Relaxed structures: Au3AlSbBi

In Au3AlSbBi, every Bi atom was replaced by P or As. Each began in the structure of Au3AlSbBi, and the atoms and the lattice relaxed within its symmetry.

Au3AlSbBi (P21/m), relaxed in PBEsol (VASP):
{"group": "P2_1/m", "cell": {"a": 7.079, "b": 4.146, "c": 8.937, "beta": 99.92}, "sites": [["Al", "2e", 0.1696, 0.25, 0.4521], ["Au", "2e", 0.012, 0.25, 0.6912], ["Au", "2e", 0.0771, 0.25, 0.102], ["Au", "2e", 0.3827, 0.75, 0.4471], ["Bi", "2e", 0.3054, 0.75, 0.7682], ["Sb", "2e", 0.331, 0.75, 0.1198]]}
